Relaxed structures: Co3PtPd8Ni4

Hydrostatic pressure was applied to Co3PtPd8Ni4. The atoms and the lattice relaxed at each pressure.

Co3PtPd8Ni4 (R3m), at 4 GPa, spin-polarized, relaxed in PBEsol:
{"group": "R3m", "cell": {"a": 2.645, "c": 101.234}, "sites": [["Co", "3a", 0, 0, 0.1896], ["Co", "3a", 0, 0, 0.3128], ["Co", "3a", 0, 0, 0.6876], ["Ni", "3a", 0, 0, 0.0622], ["Ni", "3a", 0, 0, 0.2491], ["Ni", "3a", 0, 0, 0.5643], ["Ni", "3a", 0, 0, 0.7471], ["Pd", "3a", 0, 0, 0.0002], ["Pd", "3a", 0, 0, 0.1236], ["Pd", "3a", 0, 0, 0.3747], ["Pd", "3a", 0, 0, 0.4341], ["Pd", "3a", 0, 0, 0.5027], ["Pd", "3a", 0, 0, 0.6259], ["Pd", "3a", 0, 0, 0.8768], ["Pd", "3a", 0, 0, 0.9363], ["Pt", "3a", 0, 0, 0.8131]]}

Co3PtPd8Ni4 (R3m), at 8 GPa, spin-polarized, relaxed in PBEsol:
{"group": "R3m", "cell": {"a": 2.631, "c": 100.666}, "sites": [["Co", "3a", 0, 0, 0.3124], ["Co", "3a", 0, 0, 0.6872], ["Co", "3a", 0, 0, 0.8104], ["Ni", "3a", 0, 0, 0.253], ["Ni", "3a", 0, 0, 0.4357], ["Ni", "3a", 0, 0, 0.7509], ["Ni", "3a", 0, 0, 0.9379], ["Pd", "3a", 0, 0, 0.0637], ["Pd", "3a", 0, 0, 0.1232], ["Pd", "3a", 0, 0, 0.3741], ["Pd", "3a", 0, 0, 0.4973], ["Pd", "3a", 0, 0, 0.5659], ["Pd", "3a", 0, 0, 0.6253], ["Pd", "3a", 0, 0, 0.8765], ["Pd", "3a", 0, 0, 0.9998], ["Pt", "3a", 0, 0, 0.1869]]}

Co3PtPd8Ni4 (R3m), at 16 GPa, spin-polarized, relaxed in PBEsol:
{"group": "R3m", "cell": {"a": 2.606, "c": 99.646}, "sites": [["Co", "3a", 0, 0, 0.1896], ["Co", "3a", 0, 0, 0.3128], ["Co", "3a", 0, 0, 0.6876], ["Ni", "3a", 0, 0, 0.0621], ["Ni", "3a", 0, 0, 0.2492], ["Ni", "3a", 0, 0, 0.5643], ["Ni", "3a", 0, 0, 0.747], ["Pd", "3a", 0, 0, 0.0002], ["Pd", "3a", 0, 0, 0.1235], ["Pd", "3a", 0, 0, 0.3747], ["Pd", "3a", 0, 0, 0.4341], ["Pd", "3a", 0, 0, 0.5027], ["Pd", "3a", 0, 0, 0.6259], ["Pd", "3a", 0, 0, 0.8769], ["Pd", "3a", 0, 0, 0.9363], ["Pt", "3a", 0, 0, 0.8131]]}
